Orthorhombic MnRhPd4 from first principles

The starting structure is that of Pd5Al (Pnma), with Al replaced by Mn, and the Pd on one of its sites replaced by Rh.

VASP relaxed the atoms and the lattice in PBE, with PBE PAW potentials (Mn_pv, Rh_pv, Pd), a 520 eV cutoff, Gaussian smearing of 0.1 eV and 3×7×3 k-points along the computed cell's own vectors. The spins are collinear and spin–orbit coupling is left out, so no moment has an orbital part. An atom's moment is the part within a sphere round it, so the atoms' moments needn't add up to the cell's. In a test, such moments on V to Ni lay typically 0.2 to 0.4 μB from measured ordered moments. In a test, a search of spin orders like the one below ended with antiparallel spins for three in four known antiferromagnets, and with parallel ones for seven in eight ferromagnets.

Computing times, on virtual CPUs of a shared server
Method | k-points | Work | Runs | Total CPU time
PBE (VASP) | 3×7×3 | 1 cell of 24 atoms, relaxed | 7 | 6.9 h
A total includes any relaxation, mostly from another method's geometry, and further runs for band edges, spin states, other properties or references, whose cells and meshes can differ.

The PBE formation energy is against the pure elements, each relaxed by the same method, and has no fitted corrections. In a test on known compounds, such values lay typically 0.05 eV per atom from measured enthalpies, and over 0.18 in one case of ten. It doesn't show whether the crystal is stable against other compounds.

The crystal is orthorhombic (Pnma). Its 24-atom cell in JSON:
{"lattice_angstrom": [[10.9973, 0.0, 0.0], [0.0, 3.9287, 0.0], [0.0, 0.0, 8.2474]], "species": ["Mn", "Mn", "Mn", "Mn", "Rh", "Rh", "Rh", "Rh", "Pd", "Pd", "Pd", "Pd", "Pd", "Pd", "Pd", "Pd", "Pd", "Pd", "Pd", "Pd", "Pd", "Pd", "Pd", "Pd"], "fractional": [[0.9318, 0.75, 0.0866], [0.5682, 0.25, 0.5866], [0.0682, 0.25, 0.9134], [0.4318, 0.75, 0.4134], [0.1902, 0.75, 0.4148], [0.8098, 0.25, 0.5852], [0.3098, 0.25, 0.9148], [0.6902, 0.75, 0.0852], [0.0593, 0.25, 0.2435], [0.1895, 0.75, 0.7481], [0.3197, 0.25, 0.5783], [0.6803, 0.75, 0.4217], [0.8197, 0.25, 0.9217], [0.8105, 0.25, 0.2519], [0.4407, 0.75, 0.7435], [0.064, 0.25, 0.5824], [0.564, 0.25, 0.9176], [0.6895, 0.75, 0.7519], [0.436, 0.75, 0.0824], [0.5593, 0.25, 0.2565], [0.9407, 0.75, 0.7565], [0.3105, 0.25, 0.2481], [0.1803, 0.75, 0.0783], [0.936, 0.75, 0.4176]]}

Spin moments in μB, in the same order of atoms:
PBE: 3.75 −3.75 −3.75 3.75 −0.14 0.14 0.14 −0.14 0.01 −0.06 0.03 −0.03 0.03 0.06 −0.01 0.00 0.00 −0.06 0.00 0.01 −0.01 0.06 −0.03 0.00

Property | Method and value
Net spin moment of the 24-atom cell | PBE gives 0.00 μB
Formation energy | PBE gives −0.089 eV/atom
Volume | PBE gives 14.85 Å³ per atom

In PBE the state given has antiparallel spins that cancel, and no gap or one of under 0.1 eV. Its spins started with sizes of 4 μB on Mn. The crystal was first relaxed from a start with parallel spins, and two other patterns of signs were then tried at that geometry. The lower lay 65 meV per atom of Mn below the first state, so it was relaxed in its turn and is the one given. The first had parallel spins, with a net moment of 16.17 μB for this cell. An order that wasn't tried may lie lower. The relaxation kept the symmetry of the atoms and their starting spins. Any distortions of under 0.02 Å were then averaged out.